Relaxed structures: BaPtNiAl5

Films of BaPtNiAl5 were cut with (010) or (100) faces. Each has the bulk's composition, and bare surfaces. Indices refer to the conventional cell of the ordered crystal (Imm2). The in-plane lattice was held at the bulk's, and all atoms relaxed.

The (010) surface of BaPtNiAl5 (Imm2), 14.4 Å film, relaxed in r2SCAN:
32
Lattice="10.3138 0 0 0 4.1314 0 0 0 26.5972" pbc="T T F"
Al 1.552 2.066 6.727
Al 8.94 2.066 6.788
Ba 5.187 2.066 7.552
Al 0.142 0 7.714
Ni 2.388 0 7.943
Pt 8.042 0 7.967
Al 2.024 2.066 9.222
Al 8.279 2.066 9.388
Al 3.65 0 10.064
Al 6.662 0 10.159
Ba 10.297 0 11.422
Pt 2.836 2.066 11.533
Al 5.221 2.066 11.521
Ni 7.458 2.066 11.557
Al 6.851 0 12.81
Al 3.435 0 12.904
Al 8.592 2.066 13.693
Al 1.694 2.066 13.787
Ni 2.301 0 15.04
Al 0.064 0 15.076
Pt 7.993 0 15.064
Ba 5.14 2.066 15.176
Al 1.505 2.066 16.438
Al 8.807 2.066 16.533
Al 3.123 0 17.21
Al 7.181 0 17.375
Pt 2.885 2.066 18.63
Ni 7.545 2.066 18.654
Al 5.299 2.066 18.883
Ba 0.03 0 19.045
Al 3.783 0 19.809
Al 6.709 0 19.87

The (010) surface of BaPtNiAl5 (Imm2), 14.4 Å film, relaxed in PBEsol:
32
Lattice="10.1828 0 0 0 4.1021 0 0 0 26.5972" pbc="T T F"
Al 1.562 2.051 6.716
Al 8.785 2.051 6.734
Ba 5.107 2.051 7.66
Al 0.123 0 7.808
Ni 2.37 0 7.94
Pt 7.896 0 7.937
Al 1.844 2.051 9.259
Al 8.338 2.051 9.393
Al 3.568 0 10.067
Al 6.626 0 10.152
Ba 10.167 0 11.477
Pt 2.78 2.051 11.533
Al 5.165 2.051 11.499
Ni 7.404 2.051 11.539
Al 6.751 0 12.807
Al 3.424 0 12.911
Al 8.516 2.051 13.686
Al 1.659 2.051 13.791
Al 0.074 0 15.098
Ni 2.313 0 15.058
Pt 7.871 0 15.065
Ba 5.076 2.051 15.12
Al 1.534 2.051 16.445
Al 8.66 2.051 16.53
Al 3.247 0 17.204
Al 6.935 0 17.338
Pt 2.804 2.051 18.66
Ni 7.462 2.051 18.657
Al 5.215 2.051 18.79
Ba 0.015 0 18.937
Al 3.693 0 19.863
Al 6.653 0 19.881
